Relaxed structures: HfSnO4

One point defect at a time was put into HfSnO4: Hf vacancy; Sn-on-Hf antisite. The perfect cell has 24 atoms. Its lattice was held, and the atoms relaxed.

A neutral Hf vacancy in HfSnO4 (Cmmm), 24-atom cell, spin-polarized, relaxed in PBE:
{"group": "Immm", "cell": {"a": 6.858, "b": 6.91, "c": 12.911}, "sites": [["Hf", "2b", 0, 0.5, 0.5], ["Hf", "4j", 0, 0.5, 0.2433], ["O", "4g", 0, 0.1778, 0], ["O", "4h", 0, 0.1964, 0.5], ["O", "8l", 0, 0.1953, 0.2512], ["O", "8m", 0.1952, 0.5, 0.3753], ["O", "8m", 0.2088, 0.5, 0.1371], ["Sn", "4i", 0, 0, 0.1294], ["Sn", "4i", 0, 0, 0.3786]]}

A neutral Sn-on-Hf antisite in HfSnO4 (Cmmm), 24-atom cell, relaxed in PBE:
{"group": "Immm", "cell": {"a": 6.858, "b": 6.91, "c": 12.911}, "sites": [["Hf", "2b", 0, 0.5, 0.5], ["Hf", "4j", 0, 0.5, 0.2505], ["O", "4g", 0, 0.1937, 0], ["O", "4h", 0, 0.1952, 0.5], ["O", "8l", 0, 0.194, 0.2506], ["O", "8m", 0.1943, 0.5, 0.3747], ["O", "8m", 0.1944, 0.5, 0.1247], ["Sn", "2d", 0, 0.5, 0], ["Sn", "4i", 0, 0, 0.1256], ["Sn", "4i", 0, 0, 0.3759]]}
